NaSrSb (F-43m)

This crystal was built from NaSrP (F-43m) by replacing P by Sb.

How was it computed?
The geometry is from r2SCAN (VASP, 450 eV cutoff) under symmetry constraints. Single-point runs followed with RPA@r2SCAN (VASP). Values from PBEsol (Quantum ESPRESSO) and the machine-learned potential PET-OMAD-S follow a separate relaxation.

Computing times, on virtual CPUs of a shared Intel Xeon server
Method | k-points | One run
r2SCAN (VASP) | 7×7×7 | not given
PBEsol (Quantum ESPRESSO) | 7×7×7 | 2.1 min on 1 CPU
SCAN (GPAW) | 7×7×7 | not given
rMGGAC (VASP) | 7×7×7 | not given
r2SCANh (VASP) | 4×4×4 | not given
HSE06 (VASP) | 4×4×4 | not given
RPA@r2SCAN (VASP) | n/a | not given
PET-OMAD-S | n/a | under 1 s on 1 CPU
One run is the wall time to compute the 3-atom cell from scratch, at fixed geometry with those k-points, plus any analysis of its bands, orbitals and charges, which differs between methods. The RPA's time for a cell covers about twenty starts of its program, on the primitive cell and several k-meshes, which count as one run.

Spin-orbit coupling is left out of the properties listed below, though the crystal holds Sb. The RPA's numerical error is about 5 meV per atom in a crystal with a clear gap and 15 in one without, or at times three times that, so it doesn't resolve smaller differences.

Where are the atoms?
The crystal is cubic, F-43m (No. 216), with a = 7.640 Å. Its sites are Na 4a (0, 0, 0); Sb 4c (1/4, 1/4, 1/4); Sr 4b (0, 0, 1/2).

What is known of its stability?
At 0 K, r2SCAN finds no imaginary vibration at the zone centre.

What does the calculation predict?
Property | Method and value
Band gap (eV) | r2SCAN gives 2.01, PBEsol gives 1.56
Formation energy (eV/atom) | r2SCAN gives −0.980, PBEsol gives −0.782, RPA@r2SCAN gives −0.950, PET-OMAD-S gives −0.784
Volume per atom (Å³) | r2SCAN gives 37.16, PBEsol gives 36.03, PET-OMAD-S gives 36.00
Mean static permittivity | PBEsol gives 10.3
Bulk modulus (GPa) | PBEsol gives 26, PET-OMAD-S gives 22
Harmonic-mean electron mass (m_e) | r2SCAN gives 0.669, PBEsol gives 0.175

In r2SCAN the gap is indirect; the valence edge is mainly Sb p.

What has been measured?
A sample of this composition has been made, with a cell that fits P-62m (Wang et al., 2023).